Relaxed structures: HfNb4C3

The amount of N in HfNb4C3 was varied, by putting it in place of one C atom (site 2 of 2) in cells of 48 and 16 atoms. In each cell the atoms and the lattice relaxed.

HfNb4C3 (P63/mmc), relaxed in BEEF-vdW (VASP):
{"group": "P6_3/mmc", "cell": {"a": 3.153, "c": 25.594}, "sites": [["C", "2a", 0, 0, 0], ["C", "4f", "1/3", "2/3", 0.603], ["Hf", "2c", "1/3", "2/3", 0.25], ["Nb", "4e", 0, 0, 0.1496], ["Nb", "4f", "1/3", "2/3", 0.0519]]}

HfNb4C3 (P63/mmc), relaxed in LDA (GPAW):
{"group": "P6_3/mmc", "cell": {"a": 3.099, "c": 25.185}, "sites": [["C", "2a", 0, 0, 0], ["C", "4f", "1/3", "2/3", 0.6032], ["Hf", "2c", "1/3", "2/3", 0.25], ["Nb", "4e", 0, 0, 0.1497], ["Nb", "4f", "1/3", "2/3", 0.052]]}

HfNb4C3 (P63/mmc), relaxed in r2SCAN+SOC (our DFT code):
{"group": "P6_3/mmc", "cell": {"a": 3.152, "c": 25.531}, "sites": [["C", "2a", 0, 0, 0], ["C", "4f", "1/3", "2/3", 0.603], ["Hf", "2c", "1/3", "2/3", 0.25], ["Nb", "4e", 0, 0, 0.1498], ["Nb", "4f", "1/3", "2/3", 0.052]]}

N substituting for C (site 2 of 2) in HfNb4C3 (P63/mmc), 5.56% N, relaxed in r2SCAN (our DFT code):
{"group": "P-31m", "cell": {"a": 5.46, "c": 25.532}, "sites": [["C", "1b", 0, 0, 0.5], ["C", "2c", "1/3", "2/3", 0], ["C", "2d", "1/3", "2/3", 0.5], ["C", "6k", 0, 0.3334, 0.603], ["C", "6k", 0, 0.3341, 0.8974], ["Hf", "6k", 0, 0.331, 0.25], ["N", "1a", 0, 0, 0], ["Nb", "2e", 0, 0, 0.1481], ["Nb", "2e", 0, 0, 0.3504], ["Nb", "4h", "1/3", "2/3", 0.1494], ["Nb", "4h", "1/3", "2/3", 0.3502], ["Nb", "6k", 0, 0.3335, 0.4481], ["Nb", "6k", 0, 0.3381, 0.0523]]}

N substituting for C (site 2 of 2) in HfNb4C3 (P63/mmc), 5.56% N, relaxed in PBEsol (our DFT code):
{"group": "P-31m", "cell": {"a": 5.413, "c": 25.38}, "sites": [["C", "1b", 0, 0, 0.5], ["C", "2c", "1/3", "2/3", 0], ["C", "2d", "1/3", "2/3", 0.5], ["C", "6k", 0, 0.3334, 0.6031], ["C", "6k", 0, 0.3341, 0.8972], ["Hf", "6k", 0, 0.3319, 0.25], ["N", "1a", 0, 0, 0], ["Nb", "2e", 0, 0, 0.1483], ["Nb", "2e", 0, 0, 0.3504], ["Nb", "4h", "1/3", "2/3", 0.1492], ["Nb", "4h", "1/3", "2/3", 0.3503], ["Nb", "6k", 0, 0.3334, 0.4481], ["Nb", "6k", 0, 0.3365, 0.0522]]}

N substituting for C (site 2 of 2) in HfNb4C3 (P63/mmc), 5.56% N, relaxed in BEEF-vdW (VASP):
{"group": "P-31m", "cell": {"a": 5.462, "c": 25.583}, "sites": [["C", "1b", 0, 0, 0.5], ["C", "2c", "1/3", "2/3", 0], ["C", "2d", "1/3", "2/3", 0.5], ["C", "6k", 0, 0.3334, 0.397], ["C", "6k", 0, 0.3341, 0.1027], ["Hf", "6k", 0, 0.3314, 0.75], ["N", "1a", 0, 0, 0], ["Nb", "2e", 0, 0, 0.1481], ["Nb", "2e", 0, 0, 0.3505], ["Nb", "4h", "1/3", "2/3", 0.1493], ["Nb", "4h", "1/3", "2/3", 0.3503], ["Nb", "6k", 0, 0.3335, 0.5519], ["Nb", "6k", 0, 0.3378, 0.9476]]}

N substituting for C (site 2 of 2) in HfNb4C3 (P63/mmc), 5.56% N, relaxed in r2SCAN+SOC (our DFT code):
{"group": "P-31m", "cell": {"a": 5.46, "c": 25.518}, "sites": [["C", "1b", 0, 0, 0.5], ["C", "2c", "1/3", "2/3", 0], ["C", "2d", "1/3", "2/3", 0.5], ["C", "6k", 0, 0.3333, 0.6031], ["C", "6k", 0, 0.3341, 0.8973], ["Hf", "6k", 0, 0.3316, 0.25], ["N", "1a", 0, 0, 0], ["Nb", "2e", 0, 0, 0.1482], ["Nb", "2e", 0, 0, 0.3503], ["Nb", "4h", "1/3", "2/3", 0.1495], ["Nb", "4h", "1/3", "2/3", 0.3501], ["Nb", "6k", 0, 0.3335, 0.448], ["Nb", "6k", 0, 0.3381, 0.0524]]}

N substituting for C (site 2 of 2) in HfNb4C3 (P63/mmc), 5.56% N, relaxed in HSE06 (our DFT code):
{"group": "P-31m", "cell": {"a": 5.436, "c": 25.448}, "sites": [["C", "1b", 0, 0, 0.5], ["C", "2c", "1/3", "2/3", 0], ["C", "2d", "1/3", "2/3", 0.5], ["C", "6k", 0, 0.3332, 0.6026], ["C", "6k", 0, 0.334, 0.8978], ["Hf", "6k", 0, 0.3327, 0.2499], ["N", "1a", 0, 0, 0], ["Nb", "2e", 0, 0, 0.1475], ["Nb", "2e", 0, 0, 0.351], ["Nb", "4h", "1/3", "2/3", 0.1486], ["Nb", "4h", "1/3", "2/3", 0.3509], ["Nb", "6k", 0, 0.3334, 0.4482], ["Nb", "6k", 0, 0.3375, 0.0522]]}

N substituting for C (site 2 of 2) in HfNb4C3 (P63/mmc), 16.7% N, relaxed in r2SCAN (our DFT code):
16
Lattice="3.1509 0 0 -1.5754 2.7287 0 0 0 25.5357" pbc="T T T"
N 0 0 0
Nb 0 1.819 1.355
C 1.575 0.91 2.611
Nb 0 0 3.767
Hf 0 1.819 6.387
Nb 0 0 8.943
C 1.575 0.91 10.137
Nb 0 1.819 11.444
C 0 0 12.768
Nb 1.575 0.91 14.092
C 0 1.819 15.398
Nb 0 0 16.593
Hf 1.575 0.91 19.148
Nb 0 0 21.769
C 0 1.819 22.925
Nb 1.575 0.91 24.181

N substituting for C (site 2 of 2) in HfNb4C3 (P63/mmc), 16.7% N, relaxed in PBEsol (our DFT code):
16
Lattice="3.1235 0 0 -1.5618 2.705 0 0 0 25.3935" pbc="T T T"
N 0 0 0
Nb 0 1.803 1.339
C 1.562 0.902 2.598
Nb 0 0 3.744
Hf 0 1.803 6.349
Nb 0 0 8.897
C 1.562 0.902 10.079
Nb 0 1.803 11.379
C 0 0 12.697
Nb 1.562 0.902 14.014
C 0 1.803 15.315
Nb 0 0 16.497
Hf 1.562 0.902 19.045
Nb 0 0 21.65
C 0 1.803 22.795
Nb 1.562 0.902 24.055

N substituting for C (site 2 of 2) in HfNb4C3 (P63/mmc), 16.7% N, relaxed in BEEF-vdW (VASP):
16
Lattice="3.1528 0 0 -1.5764 2.7304 0 0 0 25.6015" pbc="T T T"
N 0 0 0
Nb 0 1.82 1.363
C 1.576 0.91 2.624
Nb 0 0 3.779
Hf 0 1.82 6.406
Nb 0 0 8.972
C 1.576 0.91 10.165
Nb 0 1.82 11.474
C 0 0 12.801
Nb 1.576 0.91 14.127
C 0 1.82 15.437
Nb 0 0 16.629
Hf 1.576 0.91 19.196
Nb 0 0 21.822
C 0 1.82 22.978
Nb 1.576 0.91 24.239

N substituting for C (site 2 of 2) in HfNb4C3 (P63/mmc), 16.7% N, relaxed in LDA (GPAW):
16
Lattice="3.0963 0 0 -1.5481 2.6815 0 0 0 25.1864" pbc="T T T"
N 0 0 0
Nb 0 1.788 1.324
C 1.548 0.894 2.577
Nb 0 0 3.713
Hf 0 1.788 6.294
Nb 0 0 8.821
C 1.548 0.894 9.993
Nb 0 1.788 11.285
C 0 0 12.593
Nb 1.548 0.894 13.901
C 0 1.788 15.194
Nb 0 0 16.365
Hf 1.548 0.894 18.893
Nb 0 0 21.474
C 0 1.788 22.61
Nb 1.548 0.894 23.862

N substituting for C (site 2 of 2) in HfNb4C3 (P63/mmc), 16.7% N, relaxed in r2SCAN+SOC (our DFT code):
16
Lattice="3.151 0 0 -1.5755 2.7289 0 0 0 25.5193" pbc="T T T"
N 0 0 0
Nb 0 1.819 1.356
C 1.576 0.91 2.611
Nb 0 0 3.767
Hf 0 1.819 6.383
Nb 0 0 8.935
C 1.576 0.91 10.129
Nb 0 1.819 11.435
C 0 0 12.76
Nb 1.576 0.91 14.084
C 0 1.819 15.39
Nb 0 0 16.585
Hf 1.576 0.91 19.136
Nb 0 0 21.752
C 0 1.819 22.908
Nb 1.576 0.91 24.164

N substituting for C (site 2 of 2) in HfNb4C3 (P63/mmc), 16.7% N, relaxed in HSE06 (our DFT code):
16
Lattice="3.1371 0 0 -1.5686 2.7168 0 0 0 25.4454" pbc="T T T"
N 0 0 0
Nb 0 1.811 1.344
C 1.569 0.906 2.591
Nb 0 0 3.732
Hf 0 1.811 6.361
Nb 0 0 8.925
C 1.569 0.906 10.111
Nb 0 1.811 11.402
C 0 0 12.723
Nb 1.569 0.906 14.044
C 0 1.811 15.334
Nb 0 0 16.52
Hf 1.569 0.906 19.084
Nb 0 0 21.713
C 0 1.811 22.854
Nb 1.569 0.906 24.101
